Relaxed structures: GeSi5N8

One point defect at a time was put into GeSi5N8: N vacancy (next to 4 Si); Si vacancy (6-fold site); N interstitial. The perfect cell has 28 atoms. Its lattice was held, and the atoms relaxed.

A neutral N vacancy (next to 4 Si) in GeSi5N8 (R-3m), 28-atom cell, relaxed in PBEsol:
27
Lattice="-5.5263 0 0 2.7632 4.7859 0 0 -3.1906 -9.0683" pbc="T T T"
N 0 -1.531 -8.016
N -1.326 0.765 -8.016
N 1.326 0.765 -8.016
Si -2.763 1.595 -7.37
Ge 0 0 -6.782
Si -2.763 -1.595 -6.198
N -4.212 -0.759 -5.551
N -1.314 -0.759 -5.551
N 0 1.518 -5.551
N -2.763 1.595 -5.574
Si 0 -1.59 -4.53
Si -1.377 0.795 -4.53
Si 1.377 0.795 -4.53
N 0 0 -3.472
N -2.763 0.07 -3.472
N -1.442 2.358 -3.472
N 1.442 2.358 -3.472
Si 0 3.191 -2.885
Ge -2.763 1.595 -2.279
Si 0 0 -1.699
N -4.09 0.829 -1.055
N -1.436 0.829 -1.055
N -2.763 3.127 -1.055
N 0 3.191 -1.065
Si -2.763 -0.01 -0.047
Si -1.373 2.398 -0.047
Si 1.373 2.398 -0.047

A neutral Si vacancy (6-fold site) in GeSi5N8 (R-3m), 28-atom cell, spin-polarized, relaxed in PBEsol:
{"group": "C2/m", "cell": {"a": 9.572, "b": 5.526, "c": 9.613, "beta": 109.38}, "sites": [["Ge", "4i", 0.2392, 0, 0.7451], ["N", "4i", 0.1277, 0.5, 0.8842], ["N", "4i", 0.1309, 0, 0.8828], ["N", "4i", 0.137, 0.5, 0.3823], ["N", "4i", 0.1494, 0, 0.3735], ["N", "8j", 0.1272, 0.2642, 0.1139], ["N", "8j", 0.1325, 0.253, 0.6188], ["Si", "2b", 0, 0.5, 0], ["Si", "4e", 0.25, 0.25, 0], ["Si", "4f", 0.25, 0.25, 0.5], ["Si", "4i", 0.0593, 0.5, 0.6864], ["Si", "4i", 0.0664, 0, 0.1795]]}

A neutral N interstitial in GeSi5N8 (R-3m), 28-atom cell, spin-polarized, relaxed in PBEsol:
29
Lattice="-5.5263 0 0 2.7632 4.7859 0 0 -3.1906 -9.0683" pbc="T T T"
N -0.052 -1.484 -8.203
N -1.311 0.697 -8.203
N -2.806 -1.62 -8.076
N 1.257 0.726 -8.11
Si -2.796 1.576 -7.925
Ge -0.075 -0.043 -6.815
N -2.246 1.894 -6.428
Si -2.881 -1.663 -6.254
N -1.371 -0.791 -5.594
N -4.234 -0.729 -5.567
N 0.015 1.484 -5.567
N -2.735 1.612 -5.261
Si 1.362 0.786 -4.525
Si -0.004 -1.553 -4.433
Si -1.346 0.773 -4.433
N 0.001 0 -3.466
N -2.765 0.052 -3.459
N 1.426 2.365 -3.459
N -1.407 2.378 -3.416
Si 0.009 3.196 -2.85
Ge -2.783 1.584 -2.296
Si -0.012 -0.007 -1.716
N -4.107 0.819 -1.107
N -1.454 0.811 -1.101
N -2.787 3.121 -1.101
N 0.008 3.196 -1.131
Si -1.391 2.388 -0.109
Si 1.347 2.39 -0.07
Si -0.02 4.758 -0.07
